Relaxed structures: In2GaPSb2

In In2GaPSb2, a fraction x of the In atoms was replaced by Al. Every composition used one cell of 12 atoms with 4 of these sites, and the atoms and the lattice relaxed.

In2GaPSb2 (I-4m2), relaxed in vdW-DF-cx (VASP):
{"group": "I-4m2", "cell": {"a": 4.371, "c": 18.631}, "sites": [["Ga", "2b", 0, 0, 0.5], ["In", "4e", 0, 0, 0.1744], ["P", "2c", 0, 0.5, 0.25], ["Sb", "4f", 0, 0.5, 0.581]]}

AlIn3Ga2P2Sb4 (C2), relaxed in PBEsol (our DFT code):
{"group": "C2", "cell": {"a": 6.098, "b": 18.321, "c": 6.1, "beta": 90.33}, "sites": [["Al", "2b", 0, 0.3232, 0.5], ["Ga", "2a", 0, 0.497, 0], ["Ga", "2b", 0, 0.9995, 0.5], ["In", "2a", 0, 0.178, 0], ["In", "2a", 0, 0.8278, 0], ["In", "2b", 0, 0.6754, 0.5], ["P", "4c", 0.2407, 0.2541, 0.7387], ["Sb", "4c", 0.2389, 0.4148, 0.2633], ["Sb", "4c", 0.2497, 0.0807, 0.2447]]}

AlIn3Ga2P2Sb4 (C2), relaxed in LDA (CP2K):
{"group": "C2", "cell": {"a": 6.051, "b": 18.163, "c": 6.053, "beta": 90.3}, "sites": [["Al", "2b", 0, 0.3239, 0.5], ["Ga", "2a", 0, 0.4971, 0], ["Ga", "2b", 0, 0.9993, 0.5], ["In", "2a", 0, 0.1776, 0], ["In", "2a", 0, 0.8276, 0], ["In", "2b", 0, 0.6751, 0.5], ["P", "4c", 0.2402, 0.2542, 0.7383], ["Sb", "4c", 0.2391, 0.4148, 0.2629], ["Sb", "4c", 0.2497, 0.0806, 0.2449]]}

AlInGaPSb2 (C2221), relaxed in vdW-DF-cx (VASP):
{"group": "C222_1", "cell": {"a": 6.061, "b": 18.113, "c": 6.053}, "sites": [["Al", "4b", 0, 0.4299, 0.75], ["Ga", "4b", 0, 0.2534, 0.25], ["In", "4b", 0, 0.0769, 0.75], ["P", "4a", 0.2301, 0.5, 0.5], ["Sb", "8c", 0.24, 0.3348, 0.9802]]}

AlInGaPSb2 (C2221), relaxed in LDA (CP2K):
{"group": "C222_1", "cell": {"a": 5.994, "b": 17.902, "c": 5.988}, "sites": [["Al", "4b", 0, 0.4288, 0.75], ["Ga", "4b", 0, 0.2527, 0.25], ["In", "4b", 0, 0.0765, 0.75], ["P", "4a", 0.2295, 0.5, 0.5], ["Sb", "8c", 0.2399, 0.3348, 0.9818]]}

Al3InGa2P2Sb4 (C2), relaxed in PBEsol (our DFT code):
{"group": "C2", "cell": {"a": 5.977, "b": 17.854, "c": 5.976, "beta": 90.21}, "sites": [["Al", "2a", 0, 0.8223, 0], ["Al", "2b", 0, 0.324, 0.5], ["Al", "2b", 0, 0.6804, 0.5], ["Ga", "2a", 0, 0.4999, 0], ["Ga", "2b", 0, 0.9967, 0.5], ["In", "2a", 0, 0.1766, 0], ["P", "4c", 0.2401, 0.7542, 0.2608], ["Sb", "4c", 0.2394, 0.5846, 0.7362], ["Sb", "4c", 0.2489, 0.4112, 0.2449]]}

Al3InGa2P2Sb4 (C2), relaxed in LDA (CP2K):
{"group": "C2", "cell": {"a": 5.93, "b": 17.703, "c": 5.929, "beta": 90.19}, "sites": [["Al", "2a", 0, 0.8228, 0], ["Al", "2b", 0, 0.3244, 0.5], ["Al", "2b", 0, 0.6795, 0.5], ["Ga", "2a", 0, 0.4998, 0], ["Ga", "2b", 0, 0.9968, 0.5], ["In", "2a", 0, 0.1767, 0], ["P", "4c", 0.2394, 0.7543, 0.2614], ["Sb", "4c", 0.2398, 0.5845, 0.7367], ["Sb", "4c", 0.2489, 0.4112, 0.2449]]}

Al2GaPSb2 (I-4m2), relaxed in r2SCAN (our DFT code):
{"group": "I-4m2", "cell": {"a": 4.194, "c": 17.731}, "sites": [["Al", "4e", 0, 0, 0.1784], ["Ga", "2b", 0, 0, 0.5], ["P", "2c", 0, 0.5, 0.25], ["Sb", "4f", 0, 0.5, 0.5885]]}

Al2GaPSb2 (I-4m2), relaxed in PBEsol (our DFT code):
{"group": "I-4m2", "cell": {"a": 4.185, "c": 17.652}, "sites": [["Al", "4e", 0, 0, 0.1786], ["Ga", "2b", 0, 0, 0.5], ["P", "2c", 0, 0.5, 0.25], ["Sb", "4f", 0, 0.5, 0.5885]]}

Al2GaPSb2 (I-4m2), relaxed in LDA (CP2K):
{"group": "I-4m2", "cell": {"a": 4.151, "c": 17.505}, "sites": [["Al", "4e", 0, 0, 0.1781], ["Ga", "2b", 0, 0, 0.5], ["P", "2c", 0, 0.5, 0.25], ["Sb", "4f", 0, 0.5, 0.5885]]}
